Relaxed structures: Y2Cu6Al

Films of Y2Cu6Al were cut with (10-10) or (11-20) faces. Each has the bulk's composition, and bare surfaces. Indices refer to the conventional cell of the ordered crystal (P-3m1). The in-plane lattice was held at the bulk's, and all atoms relaxed.

Y2Cu6Al (P-3m1), relaxed in PBEsol:
{"group": "P-3m1", "cell": {"a": 5.342, "c": 5.668}, "sites": [["Al", "1a", 0, 0, 0], ["Cu", "6i", 0.1775, 0.3549, 0.66], ["Y", "2d", "1/3", "2/3", 0.1547]]}

The (10-10) surface of Y2Cu6Al (P-3m1), 13.9 Å film, relaxed in r2SCAN:
27
Lattice="5.3843 0 0 0 5.7019 0 0 0 25.5371" pbc="T T F"
Y 0 0.829 6.567
Cu 2.692 1.972 6.897
Cu 1.229 3.804 7.224
Cu 4.155 3.804 7.224
Al 2.692 5.584 8.106
Cu 1.234 1.905 8.928
Cu 4.151 1.905 8.928
Y 0 4.738 9.629
Cu 2.692 3.695 9.838
Cu 0 1.932 11.104
Y 2.692 0.871 11.203
Cu 1.415 3.763 11.966
Cu 3.969 3.763 11.966
Al 0 0 12.769
Cu 1.415 1.939 13.571
Cu 3.969 1.939 13.571
Y 2.692 4.831 14.334
Cu 0 3.77 14.433
Cu 2.692 2.007 15.699
Y 0 0.964 15.908
Cu 1.234 3.797 16.609
Cu 4.151 3.797 16.609
Al 2.692 0.118 17.431
Cu 1.229 1.898 18.314
Cu 4.155 1.898 18.314
Cu 2.692 3.73 18.64
Y 0 4.873 18.97

The (10-10) surface of Y2Cu6Al (P-3m1), 13.9 Å film, relaxed in PBEsol:
27
Lattice="5.3421 0 0 0 5.668 0 0 0 25.5371" pbc="T T F"
Y 0 0.801 6.622
Cu 2.671 1.931 6.902
Cu 1.225 3.772 7.262
Cu 4.117 3.772 7.262
Al 2.671 5.544 8.149
Cu 1.229 1.882 8.948
Cu 4.113 1.882 8.948
Y 0 4.702 9.655
Cu 2.671 3.665 9.86
Cu 0 1.918 11.113
Y 2.671 0.86 11.215
Cu 1.404 3.745 11.975
Cu 3.938 3.745 11.975
Al 0 0 12.769
Cu 1.404 1.923 13.562
Cu 3.938 1.923 13.562
Y 2.671 4.809 14.322
Cu 0 3.751 14.425
Cu 2.671 2.003 15.677
Y 0 0.966 15.883
Cu 1.229 3.786 16.589
Cu 4.113 3.786 16.589
Al 2.671 0.124 17.388
Cu 1.225 1.896 18.275
Cu 4.117 1.896 18.275
Cu 2.671 3.737 18.635
Y 0 4.867 18.915

The (11-20) surface of Y2Cu6Al (P-3m1), 10.7 Å film, relaxed in r2SCAN:
36
Lattice="5.7019 0 0 0 9.3259 0 0 0 23.5111" pbc="T T F"
Cu 2.002 0.858 6.652
Cu 3.7 8.468 6.652
Y 4.829 1.607 7.642
Y 0.873 7.719 7.642
Cu 1.855 3.041 7.782
Al 0 4.663 7.836
Cu 3.847 6.285 7.782
Cu 1.902 0.814 9.025
Cu 3.8 8.512 9.025
Cu 3.744 3.811 9.172
Cu 1.958 5.515 9.172
Al 0 0 10.394
Cu 3.77 1.624 10.363
Y 0.888 3.117 10.438
Y 4.814 6.209 10.438
Cu 1.932 7.702 10.363
Cu 3.751 3.808 11.668
Cu 1.951 5.518 11.668
Cu 1.951 0.855 11.843
Cu 3.751 8.471 11.843
Y 4.814 1.546 13.073
Cu 1.932 3.039 13.148
Al 0 4.663 13.117
Cu 3.77 6.287 13.148
Y 0.888 7.78 13.073
Cu 1.958 0.852 14.339
Cu 3.744 8.474 14.339
Cu 3.8 3.849 14.486
Cu 1.902 5.477 14.486
Al 0 0 15.675
Cu 3.847 1.622 15.729
Cu 1.855 7.704 15.729
Y 0.873 3.056 15.869
Y 4.829 6.27 15.869
Cu 3.7 3.805 16.859
Cu 2.002 5.521 16.859

The (11-20) surface of Y2Cu6Al (P-3m1), 10.7 Å film, relaxed in PBEsol:
36
Lattice="5.668 0 0 0 9.2528 0 0 0 23.5111" pbc="T T F"
Cu 1.988 0.853 6.676
Cu 3.68 8.399 6.676
Y 4.797 1.586 7.681
Y 0.871 7.667 7.681
Cu 1.85 3.018 7.809
Al 0 4.626 7.85
Cu 3.818 6.235 7.809
Cu 1.888 0.805 9.048
Cu 3.78 8.448 9.048
Cu 3.727 3.785 9.187
Cu 1.942 5.468 9.187
Al 0 0 10.411
Cu 3.752 1.614 10.38
Y 0.877 3.092 10.443
Y 4.791 6.161 10.443
Cu 1.916 7.639 10.38
Cu 3.732 3.78 11.67
Cu 1.936 5.473 11.67
Cu 1.936 0.847 11.841
Cu 3.732 8.406 11.841
Y 4.791 1.535 13.068
Cu 1.916 3.012 13.131
Al 0 4.626 13.1
Cu 3.752 6.24 13.131
Y 0.877 7.718 13.068
Cu 1.942 0.842 14.324
Cu 3.727 8.411 14.324
Cu 3.78 3.822 14.463
Cu 1.888 5.431 14.463
Al 0 0 15.661
Cu 3.818 1.608 15.702
Cu 1.85 7.644 15.702
Y 0.871 3.041 15.83
Y 4.797 6.212 15.83
Cu 3.68 3.773 16.835
Cu 1.988 5.48 16.835
